SrCaRu4P4 (Cmmm)

SrCaRu4P4 was modelled from SrRu2P2 (I4/mmm) by replacing 50% of the Sr by Ca in an ordered pattern.

VASP relaxed the cell in PBEsol, with PBE PAW potentials (P, Ca_sv, Sr_sv, Ru_pv), a 450 eV cutoff, Gaussian smearing of 0.1 eV. A copy was also relaxed with the machine-learned potential PET-OMAD-S.

Computing times, on virtual CPUs of a shared Intel Xeon server
Method | k-points | One run
PBEsol (VASP) | 5×6×6 | 2.1 min on 1 CPU
LAK (VASP) | 5×6×6 | 3.7 min on 2 CPUs
PET-OMAD-S | n/a | under 1 s on 1 CPU
One run is the wall time to compute the 10-atom cell from scratch, at fixed geometry with those k-points, plus any analysis of its bands, orbitals and charges, which differs between methods.

The formation energy's elemental references include orthorhombic P. The thermal expansion is from quasi-harmonic theory to first order, for the perfect crystal. Against 85 measured crystals, PBEsol's mean coefficient was typically 8% off in insulators and 12% in metals, mostly too low, and one time in ten a quarter off or more. The phonons were computed in supercells, with k-meshes of their own and a smearing of 0.3 eV. The learned potential's expansion is only a rough guide: typically 10% off PBEsol's, and at times a third or more. A metal's electrons add a small part, which the learned potential leaves out. The heat capacity is that of harmonic phonons and any free electrons at the static lattice, with the work of expansion. Against 97 measured crystals, PBEsol's heat capacity was typically 1.5% off, and one time in ten 5% or more.

data_SrCaRu4P4
_symmetry_space_group_name_H-M 'Cmmm'
_symmetry_Int_Tables_number 65
_cell_length_a 5.71
_cell_length_b 10.124
_cell_length_c 5.714
_cell_angle_alpha 90
_cell_angle_beta 90
_cell_angle_gamma 90
loop_
_atom_site_label
_atom_site_fract_x
_atom_site_fract_y
_atom_site_fract_z
P1 0 0.1391 0.5
P2 0 0.3632 0
Ca1 0 0 0
Sr1 0 0.5 0.5
Ru1 0.25 0.25 0.2481

Formation energy (eV/atom): PBEsol gives −0.949, PET-OMAD-S gives −0.958
Volume per atom (Å³): PBEsol gives 16.52, PET-OMAD-S gives 16.70
Mean linear thermal expansion coefficient at 300 K (10⁻⁶/K): PBEsol gives 18.0, PET-OMAD-S gives 9.4
Heat capacity at constant pressure at 300 K (J/(K·mol of atoms)): PBEsol gives 22.9, PET-OMAD-S gives 22.3

It has no band gap in PBEsol.

At 0 K, PBEsol finds no imaginary vibration at the zone centre. Its PBEsol energy of mixing from SrRu2P2 and CaRu2P2 in the I4/mmm structure is +16 meV/atom.